Relaxed structures: Mg3IrCu

Films of Mg3IrCu with (100) faces were cut to different thicknesses. Each has the bulk's composition, and bare surfaces. Indices refer to the conventional cell of the ordered crystal (Cmcm). On the tetragonal axes of the simpler crystal in which Cu and Ir aren't told apart, (100) is of the type {110}. The in-plane lattice was held at the bulk's, and all atoms relaxed.

The (100) surface of Mg3IrCu (Cmcm), 4.4 Å film, relaxed in r2SCAN:
20
Lattice="16.3773 0 0 0 4.4474 0 0 0 15.2234" pbc="T T F"
Mg 15.127 1.112 5.647
Mg 1.25 3.336 5.647
Mg 11.823 1.112 6.117
Mg 4.554 3.336 6.117
Cu 3.14 1.112 6.591
Cu 13.237 3.336 6.591
Mg 9.097 1.112 7.18
Mg 7.281 3.336 7.18
Ir 5.718 1.112 7.363
Ir 10.659 3.336 7.363
Ir 13.907 1.112 7.86
Ir 2.47 3.336 7.86
Mg 0.908 1.112 8.043
Mg 15.469 3.336 8.043
Cu 11.329 1.112 8.633
Cu 5.048 3.336 8.633
Mg 3.635 1.112 9.106
Mg 12.743 3.336 9.106
Mg 6.938 1.112 9.577
Mg 9.439 3.336 9.577

The (100) surface of Mg3IrCu (Cmcm), 4.4 Å film, relaxed in PBEsol:
20
Lattice="16.3571 0 0 0 4.4374 0 0 0 15.2234" pbc="T T F"
Mg 15.104 1.109 5.643
Mg 1.253 3.328 5.643
Mg 11.815 1.109 6.105
Mg 4.542 3.328 6.105
Cu 3.137 1.109 6.612
Cu 13.22 3.328 6.612
Mg 9.083 1.109 7.162
Mg 7.275 3.328 7.162
Ir 5.71 1.109 7.358
Ir 10.647 3.328 7.358
Ir 13.888 1.109 7.866
Ir 2.469 3.328 7.866
Mg 0.904 1.109 8.062
Mg 15.453 3.328 8.062
Cu 11.315 1.109 8.611
Cu 5.042 3.328 8.611
Mg 3.637 1.109 9.119
Mg 12.72 3.328 9.119
Mg 6.925 1.109 9.581
Mg 9.432 3.328 9.581

The (100) surface of Mg3IrCu (Cmcm), 6.7 Å film, relaxed in r2SCAN (doubtful: the cell's symmetry or starting geometry may have kept it from a lower structure):
30
Lattice="16.3773 0 0 0 4.4474 0 0 0 17.4469" pbc="T T F"
Mg 9.103 1.112 6.227
Mg 7.274 3.336 6.227
Mg 12.012 1.112 6.42
Mg 4.365 3.336 6.42
Ir 5.897 1.112 6.598
Mg 15.141 1.112 6.573
Mg 1.237 3.336 6.573
Ir 10.48 3.336 6.598
Cu 2.904 1.112 6.763
Cu 13.473 3.336 6.763
Mg 1.196 1.112 8.723
Mg 4.414 1.112 8.723
Mg 7.269 1.112 8.723
Cu 10.54 1.112 8.723
Ir 13.579 1.112 8.723
Ir 2.799 3.336 8.723
Cu 5.837 3.336 8.723
Mg 9.108 3.336 8.723
Mg 11.964 3.336 8.723
Mg 15.182 3.336 8.723
Cu 2.904 1.112 10.684
Cu 13.473 3.336 10.684
Ir 5.897 1.112 10.849
Ir 10.48 3.336 10.849
Mg 15.141 1.112 10.873
Mg 1.237 3.336 10.873
Mg 12.012 1.112 11.027
Mg 4.365 3.336 11.027
Mg 9.103 1.112 11.219
Mg 7.274 3.336 11.219

The (100) surface of Mg3IrCu (Cmcm), 6.7 Å film, relaxed in PBEsol (doubtful: the cell's symmetry or starting geometry may have kept it from a lower structure):
30
Lattice="16.3571 0 0 0 4.4374 0 0 0 17.4469" pbc="T T F"
Mg 9.083 1.109 6.214
Mg 7.274 3.328 6.214
Mg 11.987 1.109 6.407
Mg 4.37 3.328 6.407
Ir 5.898 1.109 6.602
Mg 15.109 1.109 6.578
Mg 1.248 3.328 6.578
Ir 10.459 3.328 6.602
Cu 2.926 1.109 6.774
Cu 13.431 3.328 6.774
Mg 1.205 1.109 8.723
Mg 4.426 1.109 8.723
Mg 7.275 1.109 8.723
Cu 10.52 1.109 8.723
Ir 13.539 1.109 8.723
Ir 2.818 3.328 8.723
Cu 5.838 3.328 8.723
Mg 9.082 3.328 8.723
Mg 11.931 3.328 8.723
Mg 15.152 3.328 8.723
Cu 2.926 1.109 10.673
Cu 13.431 3.328 10.673
Ir 5.898 1.109 10.845
Ir 10.459 3.328 10.845
Mg 15.109 1.109 10.869
Mg 1.248 3.328 10.869
Mg 11.987 1.109 11.04
Mg 4.37 3.328 11.04
Mg 9.083 1.109 11.233
Mg 7.274 3.328 11.233

The (100) surface of Mg3IrCu (Cmcm), 8.9 Å film, relaxed in r2SCAN:
40
Lattice="16.3773 0 0 0 4.4474 0 0 0 19.6703" pbc="T T F"
Mg 11.807 1.112 6.103
Mg 15.071 1.112 6.084
Mg 1.306 3.336 6.084
Mg 4.571 3.336 6.103
Cu 3.21 1.112 6.606
Cu 13.167 3.336 6.606
Mg 8.962 1.112 6.685
Mg 7.416 3.336 6.685
Ir 5.945 1.112 6.932
Ir 10.432 3.336 6.932
Ir 13.586 1.112 8.206
Ir 2.791 3.336 8.206
Mg 1.237 1.112 8.327
Mg 15.141 3.336 8.327
Cu 10.792 1.112 8.558
Cu 5.585 3.336 8.558
Mg 4.193 1.112 8.947
Mg 12.184 3.336 8.947
Mg 7.039 1.112 9.274
Mg 9.338 3.336 9.274
Mg 15.228 1.112 10.397
Mg 1.149 3.336 10.397
Mg 12.382 1.112 10.723
Mg 3.996 3.336 10.723
Cu 2.603 1.112 11.112
Cu 13.774 3.336 11.112
Mg 9.425 1.112 11.343
Mg 6.952 3.336 11.343
Ir 5.397 1.112 11.465
Ir 10.98 3.336 11.465
Ir 14.134 1.112 12.738
Ir 2.243 3.336 12.738
Mg 0.773 1.112 12.985
Mg 15.604 3.336 12.985
Cu 11.399 1.112 13.064
Cu 4.979 3.336 13.064
Mg 3.618 1.112 13.567
Mg 6.882 1.112 13.586
Mg 9.495 3.336 13.586
Mg 12.759 3.336 13.567

The (100) surface of Mg3IrCu (Cmcm), 8.9 Å film, relaxed in PBEsol:
40
Lattice="16.3571 0 0 0 4.4374 0 0 0 19.6703" pbc="T T F"
Mg 11.775 1.109 6.021
Mg 15.042 1.109 6.033
Mg 1.315 3.328 6.033
Mg 4.582 3.328 6.021
Cu 3.243 1.109 6.607
Cu 13.114 3.328 6.607
Mg 8.938 1.109 6.703
Mg 7.419 3.328 6.703
Ir 5.93 1.109 6.95
Ir 10.427 3.328 6.95
Ir 13.553 1.109 8.146
Ir 2.804 3.328 8.146
Mg 1.237 1.109 8.3
Mg 15.12 3.328 8.3
Cu 10.835 1.109 8.469
Cu 5.522 3.328 8.469
Mg 4.165 1.109 8.973
Mg 12.192 3.328 8.973
Mg 6.997 1.109 9.311
Mg 9.36 3.328 9.311
Mg 15.175 1.109 10.359
Mg 1.182 3.328 10.359
Mg 12.344 1.109 10.698
Mg 4.014 3.328 10.698
Cu 2.656 1.109 11.201
Cu 13.701 3.328 11.201
Mg 9.416 1.109 11.37
Mg 6.941 3.328 11.37
Ir 5.374 1.109 11.524
Ir 10.983 3.328 11.524
Ir 14.109 1.109 12.72
Ir 2.248 3.328 12.72
Mg 0.759 1.109 12.967
Mg 15.598 3.328 12.967
Cu 11.422 1.109 13.063
Cu 4.936 3.328 13.063
Mg 3.596 1.109 13.65
Mg 6.863 1.109 13.637
Mg 9.494 3.328 13.637
Mg 12.761 3.328 13.65
